Cubic Ni3AsF12 from first principles

The starting structure is that of Cu3PF12 (Im-3m), with Cu replaced by Ni, and P replaced by As.

Method
VASP relaxed the atoms and the lattice in PBE+U, with PBE PAW potentials (F, Ni_pv, As), a 520 eV cutoff, Gaussian smearing of 0.05 eV, U = 6.2 eV on Ni d and 4×4×4 k-points along the computed cell's own vectors. r2SCAN was run once at that geometry, with no U, from the same starting spins. The spins are collinear and spin–orbit coupling is left out, so no moment has an orbital part. An atom's moment is the part within a sphere round it, so the atoms' moments needn't add up to the cell's. In a test, such moments on V to Ni lay typically 0.2 to 0.4 μB from measured ordered moments. In a test, a search of spin orders like the one below ended with antiparallel spins for three in four known antiferromagnets, and with parallel ones for seven in eight ferromagnets.

Computing times, on virtual CPUs of a shared Intel Xeon server
Method | k-points | Work | Runs | Total CPU time
PBE+U (VASP) | 4×4×4 | 1 cell of 16 atoms, relaxed | 8 | 3.5 h
r2SCAN (VASP) | 4×4×4 | 1 cell of 16 atoms, fixed geometry | 1 | 48 min
A total includes any relaxation, mostly from another method's geometry, and further runs for band edges, spin states, other properties or references, whose cells and meshes can differ.

A machine-learned potential finds that the relaxed structure, once disturbed, distorts and gains about 28 meV per atom or more. In a metal, r2SCAN tends to overstate moments. The PBE+U formation energy is against the pure elements, each relaxed by the same method but with no U on Ni. It includes the fitted corrections of Wang et al. (2021) that the Materials Project uses: −0.462 eV for each F and −2.541 eV for each Ni. In a test on known compounds, such values lay typically 0.05 eV per atom from measured enthalpies, and over 0.18 in one case of ten. It doesn't show whether the crystal is stable against other compounds.

Results
Net spin moment of the 16-atom cell: PBE+U gives 5.00 μB, r2SCAN gives 4.98 μB
Formation energy: PBE+U gives −2.195 eV/atom
Volume: PBE+U gives 14.41 Å³ per atom

In PBE+U the state given has parallel spins, and no gap or one of under 0.1 eV. Its spins started with sizes of 3 μB on Ni. The crystal was first relaxed from a start with parallel spins, and one other pattern of signs was then tried at that geometry. The first state is the one given. The other had antiparallel spins that don't cancel, with a net moment of 1.00 μB for this cell, and lay 79 meV per atom of Ni above it. An order that wasn't tried may lie lower. The relaxation kept the symmetry of the atoms and their starting spins. Any distortions of under 0.02 Å were then averaged out.

Structure
The crystal is cubic (Im-3m). Its 16-atom cell in fractional coordinates:
a, b, c = 6.691, 6.691, 6.691 Å; α, β, γ = 109.47°, 109.47°, 109.47°
F 0.25 0.75 0.5
F 0.7726 0 0.7726
F 0 0.7726 0.7726
F 0 0.2274 0.2274
F 0.2274 0.2274 0
F 0.2274 0 0.2274
F 0.7726 0.7726 0
F 0.75 0.25 0.5
F 0.5 0.25 0.75
F 0.5 0.75 0.25
F 0.25 0.5 0.75
F 0.75 0.5 0.25
Ni 0.5 0 0.5
Ni 0 0.5 0.5
Ni 0.5 0.5 0
As 0 0 0

Spin moments in μB, in the same order of atoms:
PBE+U: −0.05 0.01 0.01 0.01 0.01 0.01 0.01 −0.05 −0.05 −0.05 −0.05 −0.05 1.72 1.72 1.72 0.03
r2SCAN: 0.00 0.02 0.02 0.02 0.02 0.02 0.02 0.00 0.00 0.00 0.00 0.00 1.58 1.58 1.58 0.04